Monoclinic Mo2VTe6 from first principles

The starting structure is a calculated one from the Alexandria database (agm005757630).

How was it computed?
Structure relaxed by rev-vdW-DF2 in the program VASP. Also run on that structure: TM (VASP) and LDA (GPAW). Relaxed separately: r2SCAN+rVV10 (VASP).

Computing times, on virtual CPUs of a shared Intel Xeon server
Method | k-points | One run
rev-vdW-DF2 (VASP) | 9×4×9 | not given
LDA (GPAW) | 9×4×9 | 7.4 min on 8 CPUs
TM (VASP) | 9×4×9 | not given
r2SCAN+rVV10 (VASP) | 9×4×9 | not given
HSE06 (VASP) | 5×2×5 | not given
One run is the wall time to compute the 9-atom cell from scratch, at fixed geometry with those k-points, plus any analysis of its bands, orbitals and charges, which differs between methods.

TM is Tao and Mo's meta-GGA, which comes from an expansion of the density matrix. The density of states is a broadened average over interpolated bands, and can be 20% or more from the value at the Fermi level itself. The spins were started parallel, and another order may lie lower.

Where are the atoms?
{"space_group": "C2/m (No. 12)", "abc_angstrom": [17.467, 3.452, 8.107], "angles": [90, 107.96, 90], "sites": [["V", "2a", 0, 0, 0], ["Mo", "4i", 0.3111, 0, 0.6107], ["Te", "4i", 0.1568, 0, 0.6159], ["Te", "4i", 0.1653, 0, 0.1021], ["Te", "4i", 0.5152, 0, 0.2629]]}

What does the calculation predict?
Property | rev-vdW-DF2 | TM | r2SCAN+rVV10 | LDA
Formation energy (eV/atom) | −0.212 | n/a | −0.301 | n/a
Spin moment per atom (μB) | 0.18 | 0.19 | 0.22 | 0.16
Volume per atom (Å³) | 25.83 | n/a | 26.33 | n/a
Density of states at E_F (states/eV per atom) | 0.61 | 0.50 | 0.41 | 0.68

It has no band gap in rev-vdW-DF2, and the states at the Fermi level are mainly V d, Te p and Mo d.